Relaxed structures: InCu3O2

In InCu3O2, every Cu atom was replaced by Na or Ag. Each began in the structure of InCu3O2, and the atoms and the lattice relaxed within its symmetry.

InCu3O2 (Pmma), unstable to distortion according to a learned potential, relaxed in PBE (Quantum ESPRESSO):
{"group": "Pmma", "cell": {"a": 7.067, "b": 5.854, "c": 4.66}, "sites": [["Cu", "2c", 0, 0, 0.5], ["Cu", "4k", 0.25, 0.2538, 0.1044], ["In", "2d", 0, 0.5, 0.5], ["O", "2e", 0.25, 0, 0.3511], ["O", "2f", 0.25, 0.5, 0.8606]]}

InAg3O2 (Pmma), unstable to distortion according to a learned potential, relaxed in PBE (Quantum ESPRESSO):
{"group": "Pmma", "cell": {"a": 7.812, "b": 6.306, "c": 4.871}, "sites": [["Ag", "2c", 0, 0, 0.5], ["Ag", "4k", 0.25, 0.2536, 0.0511], ["In", "2d", 0, 0.5, 0.5], ["O", "2e", 0.25, 0, 0.3322], ["O", "2f", 0.25, 0.5, 0.7677]]}
